Relaxed structures: Pt4Au5

One point defect at a time was put into Pt4Au5: Au vacancy (next to 6 Au and 6 Pt); H interstitial. The perfect cell has 27 atoms. Its lattice was held, and the atoms relaxed.

Pt4Au5 (I4/mmm), relaxed in PBEsol:
{"group": "I4/mmm", "cell": {"a": 8.546, "c": 3.963}, "sites": [["Au", "2a", 0, 0, 0], ["Au", "8h", 0.1675, 0.1675, 0.5], ["Pt", "8i", 0, 0.3393, 0]]}

A neutral Au vacancy (next to 6 Au and 6 Pt) in Pt4Au5 (I4/mmm), 27-atom cell, relaxed in r2SCAN:
{"group": "Fmm2", "cell": {"a": 11.956, "b": 12.199, "c": 12.199}, "sites": [["Au", "4a", 0, 0, 0.0015], ["Au", "4a", 0, 0, 0.6643], ["Au", "8c", 0, 0.1649, 0.4945], ["Au", "8d", 0.1575, 0, 0.1763], ["Au", "8d", 0.1638, 0, 0.4937], ["Au", "8d", 0.1674, 0, 0.8315], ["Au", "16e", 0.1665, 0.1668, 0.0016], ["Pt", "8c", 0, 0.1692, 0.8296], ["Pt", "8c", 0, 0.1699, 0.1741], ["Pt", "16e", 0.1653, 0.1705, 0.3298], ["Pt", "16e", 0.1672, 0.1689, 0.6692]]}

A neutral Au vacancy (next to 6 Au and 6 Pt) in Pt4Au5 (I4/mmm), 27-atom cell, relaxed in PBEsol:
{"group": "Fmm2", "cell": {"a": 11.889, "b": 12.086, "c": 12.086}, "sites": [["Au", "4a", 0, 0, 0.0015], ["Au", "4a", 0, 0, 0.6647], ["Au", "8c", 0, 0.1649, 0.4949], ["Au", "8d", 0.1587, 0, 0.1753], ["Au", "8d", 0.164, 0, 0.4943], ["Au", "8d", 0.1673, 0, 0.8318], ["Au", "16e", 0.1664, 0.1668, 0.0015], ["Pt", "8c", 0, 0.1692, 0.8299], ["Pt", "8c", 0, 0.1693, 0.1735], ["Pt", "16e", 0.1654, 0.17, 0.3301], ["Pt", "16e", 0.1671, 0.1686, 0.6689]]}

A neutral H interstitial in Pt4Au5 (I4/mmm), 27-atom cell, relaxed in r2SCAN:
{"group": "Imm2", "cell": {"a": 8.626, "b": 11.956, "c": 8.626}, "sites": [["Au", "2a", 0, 0, 0.9988], ["Au", "4c", 0.1678, 0.5, 0.83], ["Au", "4c", 0.1708, 0.5, 0.1612], ["Au", "4d", 0, 0.3336, 0.997], ["Au", "8e", 0.1668, 0.1677, 0.1663], ["Au", "8e", 0.167, 0.1667, 0.83], ["H", "2b", 0, 0.5, 0.389], ["Pt", "2a", 0, 0, 0.3382], ["Pt", "2a", 0, 0, 0.6579], ["Pt", "4c", 0.169, 0.5, 0.5023], ["Pt", "4d", 0, 0.3326, 0.3356], ["Pt", "4d", 0, 0.3327, 0.6594], ["Pt", "8e", 0.16, 0.1674, 0.4976]]}

A neutral H interstitial in Pt4Au5 (I4/mmm), 27-atom cell, relaxed in PBEsol:
{"group": "Imm2", "cell": {"a": 8.546, "b": 11.889, "c": 8.546}, "sites": [["Au", "2a", 0, 0, 0.999], ["Au", "4c", 0.1677, 0.5, 0.8306], ["Au", "4c", 0.1708, 0.5, 0.1616], ["Au", "4d", 0, 0.3335, 0.9975], ["Au", "8e", 0.1669, 0.1675, 0.1665], ["Au", "8e", 0.167, 0.1667, 0.8306], ["H", "2b", 0, 0.5, 0.3772], ["Pt", "2a", 0, 0, 0.3379], ["Pt", "2a", 0, 0, 0.659], ["Pt", "4c", 0.1682, 0.5, 0.5027], ["Pt", "4d", 0, 0.3326, 0.3358], ["Pt", "4d", 0, 0.3327, 0.6603], ["Pt", "8e", 0.1606, 0.1673, 0.498]]}
